Relaxed structures from a DFT study of Nb on Hf's site in HfO2 (P21/c)

They can include metastable forms, forms that only their symmetry keeps from distorting, and reference structures, such as a clean host or a free molecule. Many lattices were held, and may come from another functional.

A supercell with the defect (23 Hf, 1 Nb and 48 O atoms, charge +1), relaxed in r2SCAN:
72
Lattice="5.95 -5.1583 -5.2013 5.95 5.1583 -5.2013 9.3195 0 5.1823" pbc="T T T"
Nb 12.806 0.24 -8.9
O 11.271 1.292 -7.958
O 11.74 -1.31 -7.696
O 13.498 0.836 -7.042
O 8.45 0.869 -6.993
Hf 10.147 -0.233 -6.716
Hf 15.247 -0.211 -6.718
Hf 7.254 -2.782 -6.304
Hf 7.281 2.357 -6.284
O 8.975 -1.732 -5.987
O 14.077 -1.717 -6.031
O 8.984 3.445 -6.007
O 15.876 1.246 -5.326
O 10.784 1.263 -5.331
O 6.201 -1.252 -5.09
O 11.283 -1.249 -5.094
O 16.383 -1.247 -5.108
O 6.229 3.964 -5.033
O 7.978 -3.495 -4.357
O 8.008 1.72 -4.388
O 13.103 1.707 -4.421
Hf 9.748 -2.355 -4.111
Hf 14.809 -2.362 -4.137
Hf 9.723 2.781 -4.137
Hf 14.813 2.792 -4.127
Hf 6.839 0.213 -3.681
Hf 11.936 0.219 -3.691
Hf 17.02 0.213 -3.698
O 8.545 -0.883 -3.411
O 13.649 -0.857 -3.421
O 18.73 -0.874 -3.406
O 8.476 4.325 -3.441
O 10.345 -3.834 -2.72
O 5.273 1.334 -2.707
O 10.365 1.324 -2.726
O 15.461 1.326 -2.727
O 5.753 -1.34 -2.494
O 10.862 -1.334 -2.503
O 15.953 -1.329 -2.507
O 10.809 3.831 -2.513
O 12.657 -4.302 -1.806
O 2.478 0.869 -1.781
O 7.574 0.851 -1.794
O 12.669 0.867 -1.806
Hf 4.196 -0.208 -1.521
Hf 9.294 -0.216 -1.526
Hf 14.383 -0.206 -1.536
Hf 6.409 -2.779 -1.085
Hf 11.497 -2.794 -1.09
Hf 6.414 2.361 -1.089
Hf 11.499 2.366 -1.09
O 8.13 -1.733 -0.824
O 13.221 -1.723 -0.825
O 13.235 3.438 -0.815
O 15.046 -3.919 -0.108
O 4.832 1.253 -0.109
O 9.936 1.252 -0.124
O 15.03 1.266 -0.127
O 5.341 -1.251 0.103
O 10.426 -1.253 0.105
O 12.241 -3.446 0.792
O 7.141 1.722 0.797
O 12.235 1.722 0.797
Hf 13.941 -2.351 1.058
Hf 13.951 2.794 1.075
Hf 5.976 0.217 1.505
Hf 11.063 0.219 1.507
O 7.686 -0.866 1.78
O 12.778 -0.855 1.775
O 9.49 1.336 2.48
O 9.989 -1.327 2.716
Hf 8.422 -0.212 3.661

A supercell with the defect (47 Hf, 1 Nb and 96 O atoms, charge +1), relaxed in r2SCAN:
144
Lattice="-4.2297 10.3166 -5.1886 -4.2297 -10.3166 -5.1886 -6.8102 0 10.3962" pbc="T T T"
Nb -7.552 0.24 -8.877
O -9.082 1.298 -7.937
O -8.615 -1.305 -7.676
O -6.838 -4.307 -6.964
O -6.861 0.834 -7.013
Hf -10.21 -0.225 -6.696
Hf -7.998 -2.791 -6.26
Hf -8.002 2.378 -6.259
O -6.277 -1.721 -6.009
O -6.279 3.423 -6.005
O -4.448 -9.08 -5.279
O -4.478 -3.913 -5.297
O -4.486 1.245 -5.302
O -9.563 1.254 -5.313
O -4.47 6.425 -5.295
O -9.071 -1.251 -5.076
O -7.265 -3.431 -4.373
O -7.256 1.71 -4.39
O -7.26 6.886 -4.364
Hf -5.559 -7.51 -4.114
Hf -10.637 -2.364 -4.097
Hf -5.545 -2.368 -4.104
Hf -5.547 2.797 -4.104
Hf -5.546 7.955 -4.093
Hf -8.436 -4.94 -3.667
Hf -3.342 -4.947 -3.671
Hf -8.427 0.211 -3.67
Hf -3.343 0.213 -3.671
Hf -8.432 5.374 -3.662
Hf -3.344 5.375 -3.667
O -6.713 -6.008 -3.406
O -11.807 -0.855 -3.392
O -6.707 -0.857 -3.402
O -6.713 4.301 -3.401
O -10 -3.828 -2.688
O -4.902 -3.831 -2.698
O -9.994 1.326 -2.702
O -4.903 1.332 -2.699
O -4.907 6.5 -2.691
O -4.425 -6.501 -2.481
O -9.501 -1.328 -2.478
O -4.404 -1.331 -2.479
O -9.505 3.828 -2.472
O -4.41 3.834 -2.482
O -7.697 -4.299 -1.776
O -2.605 -4.309 -1.778
O -12.791 0.861 -1.759
O -7.693 0.857 -1.78
O -2.604 0.854 -1.779
O -7.698 6.015 -1.772
Hf -5.981 -5.368 -1.507
Hf -11.066 -0.211 -1.508
Hf -5.974 -0.216 -1.508
Hf -5.979 4.945 -1.505
Hf -8.859 -2.789 -1.069
Hf -3.764 -2.794 -1.07
Hf -8.857 2.362 -1.074
Hf -3.777 2.365 -1.076
Hf -8.866 7.522 -1.068
O -7.145 -6.876 -0.8
O -12.232 -1.72 -0.794
O -7.141 -1.721 -0.801
O -2.019 -1.734 -0.804
O -7.144 3.435 -0.801
O -2.042 3.424 -0.816
O -7.143 8.595 -0.802
O -10.44 -3.894 -0.09
O -5.33 -3.908 -0.101
O -5.335 1.249 -0.101
O -10.436 1.254 -0.096
O -10.429 6.405 -0.096
O -5.338 6.408 -0.098
O -9.935 -6.4 0.118
O -4.837 -6.411 0.116
O -4.835 -1.251 0.118
O -9.934 -1.246 0.122
O -9.937 3.907 0.127
O -4.84 3.907 0.115
O -8.128 -8.597 0.822
O -13.221 -3.419 0.84
O -8.126 -3.438 0.822
O -8.132 1.724 0.824
O -3.029 1.718 0.813
O -8.129 6.887 0.826
O -13.242 1.667 0.866
Hf -6.41 -7.524 1.087
Hf -11.495 -2.377 1.081
Hf -6.406 -2.364 1.09
Hf -11.47 2.805 1.105
Hf -6.407 2.794 1.09
Hf -9.289 -4.942 1.528
Hf -9.291 0.216 1.525
Hf -4.203 0.215 1.525
Hf -9.287 5.378 1.526
O -7.58 -6.025 1.805
O -7.581 -0.861 1.798
O -2.481 -0.859 1.794
O -12.742 -0.825 1.773
O -12.673 4.277 1.808
O -7.572 4.305 1.796
O -10.857 -3.83 2.499
O -5.773 -3.832 2.498
O -10.876 1.325 2.497
O -5.768 1.327 2.498
O -10.859 6.48 2.5
O -10.362 -6.492 2.716
O -10.417 -1.328 2.706
O -5.275 -1.328 2.717
O -10.361 3.824 2.714
O -5.271 3.829 2.712
O -10.368 8.984 2.739
O -8.563 -4.31 3.425
O -8.572 0.847 3.423
O -3.451 0.869 3.406
O -8.559 6.015 3.425
Hf -11.929 -5.369 3.688
Hf -6.844 -5.378 3.688
Hf -11.923 -0.212 3.705
Hf -6.843 -0.216 3.689
Hf -11.925 4.947 3.694
Hf -6.833 4.943 3.685
Hf -9.733 -7.941 4.103
Hf -9.726 -2.798 4.127
Hf -9.722 2.364 4.128
Hf -4.632 2.364 4.12
Hf -9.711 7.515 4.124
O -8.015 -6.896 4.418
O -8.011 -1.727 4.391
O -8.005 3.432 4.386
O -6.201 1.251 5.094
O -10.786 -6.418 5.317
O -5.71 -1.25 5.318
O -10.791 -1.249 5.315
O -10.797 3.915 5.315
O -10.758 9.124 5.373
O -8.989 -3.442 6.017
O -8.996 1.73 6.02
Hf -7.271 -2.369 6.284
Hf -7.273 2.796 6.276
Hf -5.064 0.214 6.72
O -8.431 -0.854 6.989
O -8.43 4.313 6.982
O -6.634 1.333 7.695
Hf -7.704 -0.212 8.873

A supercell with the defect (23 Hf, 1 Nb and 48 O atoms, charge +1), relaxed in HSE06:
72
Lattice="5.9533 -5.1465 -5.1997 5.9533 5.1465 -5.1997 9.3196 0 5.1751" pbc="T T T"
Nb 12.815 0.242 -8.896
O 11.29 1.284 -7.964
O 11.739 -1.303 -7.692
O 13.509 0.845 -7.061
O 8.465 0.881 -7.005
Hf 10.15 -0.234 -6.716
Hf 15.249 -0.209 -6.721
Hf 7.258 -2.776 -6.3
Hf 7.288 2.352 -6.281
O 8.97 -1.717 -5.971
O 14.074 -1.699 -6.017
O 8.98 3.451 -5.992
O 15.889 1.245 -5.331
O 10.796 1.263 -5.335
O 6.196 -1.251 -5.088
O 11.278 -1.248 -5.091
O 16.38 -1.246 -5.109
O 6.227 3.959 -5.022
O 7.985 -3.508 -4.368
O 8.022 1.701 -4.403
O 13.118 1.688 -4.439
Hf 9.749 -2.35 -4.112
Hf 14.812 -2.356 -4.141
Hf 9.723 2.777 -4.14
Hf 14.816 2.786 -4.131
Hf 6.844 0.213 -3.68
Hf 11.941 0.219 -3.691
Hf 17.027 0.212 -3.7
O 8.538 -0.896 -3.397
O 13.644 -0.869 -3.409
O 18.725 -0.887 -3.395
O 8.463 4.305 -3.43
O 10.356 -3.828 -2.723
O 5.283 1.329 -2.709
O 10.376 1.32 -2.73
O 15.474 1.321 -2.733
O 5.747 -1.337 -2.493
O 10.857 -1.329 -2.504
O 15.949 -1.325 -2.509
O 10.801 3.825 -2.514
O 12.67 -4.278 -1.824
O 2.488 0.88 -1.795
O 7.586 0.863 -1.811
O 12.682 0.88 -1.824
Hf 4.196 -0.207 -1.523
Hf 9.295 -0.215 -1.53
Hf 14.384 -0.205 -1.542
Hf 6.412 -2.773 -1.086
Hf 11.502 -2.787 -1.092
Hf 6.418 2.357 -1.09
Hf 11.504 2.361 -1.091
O 8.123 -1.715 -0.812
O 13.215 -1.705 -0.815
O 13.23 3.445 -0.804
O 15.06 -3.91 -0.113
O 4.841 1.253 -0.113
O 9.946 1.251 -0.129
O 15.041 1.267 -0.134
O 5.335 -1.25 0.102
O 10.42 -1.251 0.103
O 12.253 -3.452 0.772
O 7.152 1.704 0.78
O 12.248 1.705 0.777
Hf 13.943 -2.346 1.05
Hf 13.954 2.789 1.069
Hf 5.979 0.217 1.503
Hf 11.068 0.219 1.504
O 7.677 -0.879 1.792
O 12.771 -0.868 1.783
O 9.5 1.331 2.474
O 9.982 -1.322 2.714
Hf 8.422 -0.21 3.655

A supercell with the defect (23 Hf, 1 Nb and 48 O atoms, charge +1), relaxed in PBEsol:
72
Lattice="5.9388 -5.1564 -5.1834 5.9388 5.1564 -5.1834 9.2859 0 5.1461" pbc="T T T"
Nb 12.776 0.244 -8.869
O 11.242 1.297 -7.921
O 11.724 -1.308 -7.685
O 13.457 0.817 -7.012
O 8.424 0.851 -6.952
Hf 10.131 -0.236 -6.698
Hf 15.215 -0.216 -6.705
Hf 7.235 -2.788 -6.278
Hf 7.26 2.351 -6.261
O 8.964 -1.748 -5.986
O 14.052 -1.734 -6.035
O 8.973 3.426 -6.005
O 15.83 1.243 -5.31
O 10.753 1.259 -5.308
O 6.195 -1.251 -5.081
O 11.263 -1.246 -5.093
O 16.346 -1.244 -5.112
O 6.223 3.964 -5.028
O 7.98 1.739 -4.359
O 13.062 1.725 -4.4
O 7.953 -3.476 -4.331
Hf 14.776 -2.356 -4.135
Hf 9.729 -2.349 -4.105
Hf 9.704 2.786 -4.13
Hf 14.781 2.797 -4.127
Hf 6.817 0.219 -3.67
Hf 11.899 0.224 -3.687
Hf 16.968 0.219 -3.699
O 8.46 4.338 -3.451
O 8.532 -0.864 -3.422
O 18.688 -0.854 -3.43
O 13.622 -0.838 -3.438
O 10.312 -3.831 -2.71
O 5.255 1.338 -2.691
O 10.331 1.327 -2.716
O 15.412 1.328 -2.723
O 5.746 -1.34 -2.497
O 10.84 -1.335 -2.513
O 15.915 -1.332 -2.523
O 10.786 3.829 -2.522
O 12.613 -4.32 -1.795
O 7.545 0.832 -1.777
O 12.624 0.847 -1.795
O 2.464 0.85 -1.76
Hf 4.191 -0.212 -1.519
Hf 9.274 -0.222 -1.531
Hf 14.347 -0.213 -1.546
Hf 6.385 -2.784 -1.088
Hf 11.459 -2.798 -1.098
Hf 6.392 2.357 -1.091
Hf 11.461 2.359 -1.098
O 13.194 -1.744 -0.854
O 8.117 -1.753 -0.848
O 13.206 3.417 -0.845
O 14.997 -3.924 -0.112
O 9.901 1.249 -0.126
O 4.813 1.251 -0.106
O 14.98 1.261 -0.135
O 5.331 -1.248 0.087
O 10.401 -1.249 0.082
O 12.194 -3.425 0.79
O 7.111 1.741 0.801
O 12.19 1.741 0.795
Hf 13.904 -2.346 1.036
Hf 13.915 2.8 1.051
Hf 5.952 0.223 1.492
Hf 11.024 0.225 1.488
O 7.671 -0.847 1.746
O 12.748 -0.835 1.734
O 9.453 1.337 2.467
O 9.963 -1.329 2.681
Hf 8.4 -0.218 3.633
